Relaxed structures: HfZr

Biaxial strain was applied to HfZr in the (0001) plane. Positive strain is tensile. The atoms and the rest of the lattice relaxed, so that the only stress is the imposed one.

HfZr (P-6m2), relaxed in r2SCAN (VASP):
{"group": "P-6m2", "cell": {"a": 3.219, "c": 5.096}, "sites": [["Hf", "1d", "1/3", "2/3", 0.5], ["Zr", "1a", 0, 0, 0]]}

HfZr (P-6m2), relaxed in LDA (GPAW):
{"group": "P-6m2", "cell": {"a": 3.132, "c": 5.015}, "sites": [["Hf", "1d", "1/3", "2/3", 0.5], ["Zr", "1a", 0, 0, 0]]}

HfZr (P-6m2), relaxed in rSCAN (VASP):
{"group": "P-6m2", "cell": {"a": 3.215, "c": 5.09}, "sites": [["Hf", "1d", "1/3", "2/3", 0.5], ["Zr", "1a", 0, 0, 0]]}

HfZr (P-6m2), +1% biaxial strain in the (0001) plane, relaxed in r2SCAN (VASP):
{"group": "P-6m2", "cell": {"a": 3.251, "c": 5.063}, "sites": [["Hf", "1d", "1/3", "2/3", 0.5], ["Zr", "1a", 0, 0, 0]]}

HfZr (P-6m2), +1% biaxial strain in the (0001) plane, relaxed in LDA (GPAW):
{"group": "P-6m2", "cell": {"a": 3.164, "c": 4.974}, "sites": [["Hf", "1d", "1/3", "2/3", 0.5], ["Zr", "1a", 0, 0, 0]]}

HfZr (P-6m2), +1% biaxial strain in the (0001) plane, relaxed in rSCAN (VASP):
{"group": "P-6m2", "cell": {"a": 3.247, "c": 5.058}, "sites": [["Hf", "1d", "1/3", "2/3", 0.5], ["Zr", "1a", 0, 0, 0]]}

HfZr (P-6m2), +2% biaxial strain in the (0001) plane, relaxed in r2SCAN (VASP):
{"group": "P-6m2", "cell": {"a": 3.283, "c": 5.032}, "sites": [["Hf", "1d", "1/3", "2/3", 0.5], ["Zr", "1a", 0, 0, 0]]}

HfZr (P-6m2), +2% biaxial strain in the (0001) plane, relaxed in LDA (GPAW):
{"group": "P-6m2", "cell": {"a": 3.195, "c": 4.936}, "sites": [["Hf", "1d", "1/3", "2/3", 0.5], ["Zr", "1a", 0, 0, 0]]}

HfZr (P-6m2), +2% biaxial strain in the (0001) plane, relaxed in rSCAN (VASP):
{"group": "P-6m2", "cell": {"a": 3.279, "c": 5.025}, "sites": [["Hf", "1d", "1/3", "2/3", 0.5], ["Zr", "1a", 0, 0, 0]]}

HfZr (P-6m2), +3% biaxial strain in the (0001) plane, relaxed in r2SCAN (VASP):
{"group": "P-6m2", "cell": {"a": 3.315, "c": 5.0}, "sites": [["Hf", "1d", "1/3", "2/3", 0.5], ["Zr", "1a", 0, 0, 0]]}

HfZr (P-6m2), +3% biaxial strain in the (0001) plane, relaxed in LDA (GPAW):
{"group": "P-6m2", "cell": {"a": 3.226, "c": 4.897}, "sites": [["Hf", "1d", "1/3", "2/3", 0.5], ["Zr", "1a", 0, 0, 0]]}

HfZr (P-6m2), +3% biaxial strain in the (0001) plane, relaxed in rSCAN (VASP):
{"group": "P-6m2", "cell": {"a": 3.312, "c": 4.992}, "sites": [["Hf", "1d", "1/3", "2/3", 0.5], ["Zr", "1a", 0, 0, 0]]}

HfZr (P-6m2), +3% biaxial strain in the (0001) plane, other dimensions held, relaxed in r2SCAN (VASP):
{"group": "P-6m2", "cell": {"a": 3.315, "c": 5.096}, "sites": [["Hf", "1d", "1/3", "2/3", 0.5], ["Zr", "1a", 0, 0, 0]]}

HfZr (P-6m2), +3% biaxial strain in the (0001) plane, other dimensions held, relaxed in LDA (GPAW):
{"group": "P-6m2", "cell": {"a": 3.226, "c": 5.015}, "sites": [["Hf", "1d", "1/3", "2/3", 0.5], ["Zr", "1a", 0, 0, 0]]}

HfZr (P-6m2), +3% biaxial strain in the (0001) plane, other dimensions held, relaxed in rSCAN (VASP):
{"group": "P-6m2", "cell": {"a": 3.312, "c": 5.09}, "sites": [["Hf", "1d", "1/3", "2/3", 0.5], ["Zr", "1a", 0, 0, 0]]}
